Relaxed structures: WMoC

In WMoC, every W atom was replaced by Ti or V. Each began in the structure of WMoC, and the atoms and the lattice relaxed within its symmetry.

TiMoC (R3m), relaxed in PBEsol (VASP):
{"group": "R3m", "cell": {"a": 3.019, "c": 14.186}, "sites": [["C", "3a", 0, 0, 0.9998], ["Mo", "3a", 0, 0, 0.2521], ["Ti", "3a", 0, 0, 0.7481]]}

VMoC (R3m), relaxed in PBEsol (VASP):
{"group": "R3m", "cell": {"a": 2.931, "c": 13.907}, "sites": [["C", "3a", 0, 0, 0.0037], ["Mo", "3a", 0, 0, 0.2483], ["V", "3a", 0, 0, 0.7479]]}

TiMoC (R3m), held on the lattice of WMoC, relaxed in PBEsol (VASP):
{"group": "R3m", "cell": {"a": 2.959, "c": 14.493}, "sites": [["C", "3a", 0, 0, 0.0001], ["Mo", "3a", 0, 0, 0.2512], ["Ti", "3a", 0, 0, 0.7486]]}
